Relaxed structures: In3Al2As5

One point defect at a time was put into In3Al2As5: Al vacancy; As vacancy (site 1 of 3); In vacancy (site 2 of 2). The perfect cell has 30 atoms. Its lattice was held, and the atoms relaxed.

In3Al2As5 (C2/m), relaxed in r2SCAN+rVV10:
{"group": "C2/m", "cell": {"a": 12.968, "b": 3.862, "c": 9.622, "beta": 120.22}, "sites": [["Al", "4i", 0.1941, 0, 0.2956], ["As", "2a", 0, 0, 0], ["As", "4i", 0.1169, 0.5, 0.4043], ["As", "4i", 0.2095, 0, 0.7905], ["In", "2c", 0, 0, 0.5], ["In", "4i", 0.0995, 0.5, 0.8909]]}

A neutral Al vacancy in In3Al2As5 (C2/m), 30-atom cell, relaxed in r2SCAN:
29
Lattice="-6.5082 -5.8189 0.0466 -6.5082 5.8189 0.0466 4.7931 0 -8.3761" pbc="T T T"
In -3.459 -3.908 -7.371
In -3.597 0 -7.394
In -3.459 3.908 -7.371
As -5.329 -2.1 -6.632
As -5.329 2.1 -6.632
As 0.995 0 -6.548
Al -0.605 -1.965 -5.878
Al -0.605 1.965 -5.878
As -2.121 0 -5.015
As -2.2 -3.746 -4.849
As -2.2 3.746 -4.849
In -4.151 -1.922 -4.15
In -10.553 0 -4.113
In -4.151 1.922 -4.15
As -6.089 -3.895 -3.308
As -6.089 3.895 -3.308
As -5.984 0 -3.22
Al -1.175 0 -2.551
Al -7.609 -1.946 -2.402
Al -7.609 1.946 -2.402
As -2.792 -1.937 -1.728
As -9.262 0 -1.684
As -2.792 1.937 -1.728
In -4.695 -3.885 -0.869
In -4.695 3.885 -0.869
In -4.679 0 -0.829
As -0.173 0 -0.196
As -6.505 -1.933 0.044
As -6.505 1.933 0.044

A neutral Al vacancy in In3Al2As5 (C2/m), 30-atom cell, relaxed in PBEsol:
29
Lattice="-6.4622 -5.7935 0.0604 -6.4622 5.7935 0.0604 4.7771 0 -8.3631" pbc="T T T"
As -1.684 -1.921 -8.293
As -1.684 1.921 -8.293
In -3.562 0 -7.357
In -3.44 -3.899 -7.321
In -3.44 3.899 -7.321
As -5.297 -2.065 -6.582
As 0.981 0 -6.554
As -5.297 2.065 -6.582
Al -0.597 -1.968 -5.864
Al -0.597 1.968 -5.864
As -2.095 0 -4.978
As -2.125 -3.787 -4.827
As -2.125 3.787 -4.827
In -4.081 -1.93 -4.126
In -10.5 0 -4.081
In -4.081 1.93 -4.126
As -6.052 -3.867 -3.317
As -5.997 0 -3.301
As -6.052 3.867 -3.317
Al -1.148 0 -2.525
Al -7.537 -1.929 -2.35
Al -7.537 1.929 -2.35
As -2.751 -1.923 -1.703
As -9.191 0 -1.659
As -2.751 1.923 -1.703
In -4.658 -3.868 -0.866
In -4.667 0 -0.882
In -4.658 3.868 -0.866
As -0.142 0 -0.174

A neutral Al vacancy in In3Al2As5 (C2/m), 30-atom cell, relaxed in r2SCAN+rVV10:
29
Lattice="-6.484 -5.7926 0.0494 -6.484 5.7926 0.0494 4.779 0 -8.3514" pbc="T T T"
In -3.578 0 -7.367
In -3.457 -3.889 -7.342
In -3.457 3.889 -7.342
As -5.318 -2.071 -6.601
As -5.318 2.071 -6.601
As 0.995 0 -6.538
Al -0.601 -1.96 -5.86
Al -0.601 1.96 -5.86
As -2.113 0 -4.99
As -2.182 -3.749 -4.84
As -2.182 3.749 -4.84
In -4.124 -1.916 -4.136
In -10.52 0 -4.095
In -4.124 1.916 -4.136
As -6.058 -3.877 -3.302
As -6.058 3.877 -3.302
As -5.971 0 -3.229
Al -1.16 0 -2.53
Al -7.577 -1.935 -2.391
Al -7.577 1.935 -2.391
As -2.779 -1.929 -1.717
As -9.231 0 -1.67
As -2.779 1.929 -1.717
In -4.677 -3.87 -0.864
In -4.677 3.87 -0.864
In -4.665 0 -0.837
As -0.158 0 -0.177
As -6.483 -1.924 0.048
As -6.483 1.924 0.048

A neutral As vacancy (site 1 of 3) in In3Al2As5 (C2/m), 30-atom cell, relaxed in r2SCAN:
{"group": "C2/m", "cell": {"a": 13.017, "b": 11.638, "c": 9.651, "beta": 120.19}, "sites": [["Al", "4i", 0.2173, 0, 0.3371], ["Al", "8j", 0.1914, 0.3317, 0.2917], ["As", "4g", 0, 0.329, 0], ["As", "4i", 0.1095, 0.5, 0.3878], ["As", "4i", 0.205, 0, 0.7895], ["As", "8j", 0.1118, 0.1656, 0.3963], ["As", "8j", 0.2186, 0.3389, 0.7939], ["In", "2c", 0, 0, 0.5], ["In", "4h", 0, 0.3334, 0.5], ["In", "4i", 0.1045, 0.5, 0.9012], ["In", "8j", 0.1037, 0.1745, 0.8849]]}

A neutral As vacancy (site 1 of 3) in In3Al2As5 (C2/m), 30-atom cell, relaxed in PBEsol:
{"group": "C2/m", "cell": {"a": 12.925, "b": 11.587, "c": 9.631, "beta": 120.27}, "sites": [["Al", "4i", 0.2153, 0, 0.3338], ["Al", "8j", 0.1919, 0.3324, 0.2915], ["As", "4g", 0, 0.3301, 0], ["As", "4i", 0.1088, 0.5, 0.388], ["As", "4i", 0.2058, 0, 0.7884], ["As", "8j", 0.1138, 0.1663, 0.3999], ["As", "8j", 0.2197, 0.3389, 0.7947], ["In", "2c", 0, 0, 0.5], ["In", "4h", 0, 0.3344, 0.5], ["In", "4i", 0.1058, 0.5, 0.9001], ["In", "8j", 0.1027, 0.1738, 0.8835]]}

A neutral As vacancy (site 1 of 3) in In3Al2As5 (C2/m), 30-atom cell, relaxed in r2SCAN+rVV10:
{"group": "C2/m", "cell": {"a": 12.968, "b": 11.585, "c": 9.622, "beta": 120.22}, "sites": [["Al", "4i", 0.2166, 0, 0.3353], ["Al", "8j", 0.1917, 0.332, 0.292], ["As", "4g", 0, 0.3292, 0], ["As", "4i", 0.1091, 0.5, 0.3884], ["As", "4i", 0.2051, 0, 0.7897], ["As", "8j", 0.1117, 0.1656, 0.3968], ["As", "8j", 0.2183, 0.3386, 0.7941], ["In", "2c", 0, 0, 0.5], ["In", "4h", 0, 0.3333, 0.5], ["In", "4i", 0.1046, 0.5, 0.9007], ["In", "8j", 0.1034, 0.1737, 0.8855]]}

A neutral In vacancy (site 2 of 2) in In3Al2As5 (C2/m), 30-atom cell, relaxed in r2SCAN:
{"group": "C2/m", "cell": {"a": 13.017, "b": 11.638, "c": 9.651, "beta": 120.19}, "sites": [["Al", "4i", 0.1939, 0, 0.2957], ["Al", "8j", 0.1963, 0.3348, 0.2957], ["As", "2a", 0, 0, 0], ["As", "4g", 0, 0.3298, 0], ["As", "4i", 0.1097, 0.5, 0.3997], ["As", "4i", 0.2122, 0, 0.7906], ["As", "8j", 0.1228, 0.1717, 0.4019], ["As", "8j", 0.2105, 0.3347, 0.7941], ["In", "4h", 0, 0.3277, 0.5], ["In", "4i", 0.1035, 0.5, 0.8999], ["In", "8j", 0.0967, 0.1639, 0.8828]]}

A neutral In vacancy (site 2 of 2) in In3Al2As5 (C2/m), 30-atom cell, relaxed in PBEsol:
{"group": "C2/m", "cell": {"a": 12.925, "b": 11.587, "c": 9.631, "beta": 120.27}, "sites": [["Al", "4i", 0.1956, 0, 0.2972], ["Al", "8j", 0.1941, 0.3357, 0.2913], ["As", "2a", 0, 0, 0], ["As", "4g", 0, 0.3313, 0], ["As", "4i", 0.1107, 0.5, 0.4013], ["As", "4i", 0.2056, 0, 0.7815], ["As", "8j", 0.1253, 0.1724, 0.4052], ["As", "8j", 0.212, 0.3347, 0.7957], ["In", "4h", 0, 0.3275, 0.5], ["In", "4i", 0.108, 0.5, 0.9048], ["In", "8j", 0.0956, 0.1639, 0.8807]]}

A neutral In vacancy (site 2 of 2) in In3Al2As5 (C2/m), 30-atom cell, relaxed in r2SCAN+rVV10:
{"group": "C2/m", "cell": {"a": 12.968, "b": 11.585, "c": 9.622, "beta": 120.22}, "sites": [["Al", "4i", 0.1944, 0, 0.2964], ["Al", "8j", 0.1959, 0.3346, 0.2952], ["As", "2a", 0, 0, 0], ["As", "4g", 0, 0.3298, 0], ["As", "4i", 0.1091, 0.5, 0.3999], ["As", "4i", 0.2101, 0, 0.7872], ["As", "8j", 0.1224, 0.1714, 0.4026], ["As", "8j", 0.2107, 0.3349, 0.7948], ["In", "4h", 0, 0.3276, 0.5], ["In", "4i", 0.1047, 0.5, 0.9018], ["In", "8j", 0.0969, 0.1637, 0.8825]]}
